Computed properties of GaSbI (P-3m1)

GaSbI was derived from GaBiI (P-3m1; itself made from YGaI by substitution) by replacing Bi by Sb.

Method
The geometry is from PBE+D3(BJ) (VASP, 450 eV cutoff) under symmetry constraints.

Computing times, on virtual CPUs of a shared server
Method | k-points | One run
PBE+D3(BJ) (VASP) | 9×9×3 | 80 s on 1 CPU
r2SCAN+rVV10 (VASP) | 9×9×3 | 5.8 min on 1 CPU
One run is the wall time to compute the 6-atom cell from scratch, at fixed geometry with those k-points, plus any analysis of its bands, orbitals and charges, which differs between methods.

A machine-learned potential finds that this structure, once disturbed, distorts and gains at least 68 meV per atom. The density of states is a broadened average over interpolated bands, and can be 20% or more from the value at the Fermi level itself. The formation energy's elemental references include the I2 molecule.

Properties
Method | Formation energy (eV/atom) | Volume per atom (Å³) | Density of states at E_F (states/eV per atom)
PBE+D3(BJ) | −0.146 | 28.93 | 0.39

It has no band gap in PBE+D3(BJ), and the states at the Fermi level are mainly Sb p and I p. Local-orbital rev-vdW-DF2 in the program CP2K disagrees on the volume per atom, giving 31.17 Å³.

Structure
The crystal is trigonal (P-3m1). Its primitive cell in POSCAR format:
GaSbI
1.0
4.236 0 0
-2.118 3.6685 0
0 0 11.1692
Ga I Sb
2 2 2
Direct
0.3333 0.6667 0.9444
0.6667 0.3333 0.0556
0.6667 0.3333 0.6354
0.3333 0.6667 0.3646
0 0 0.8257
0 0 0.1743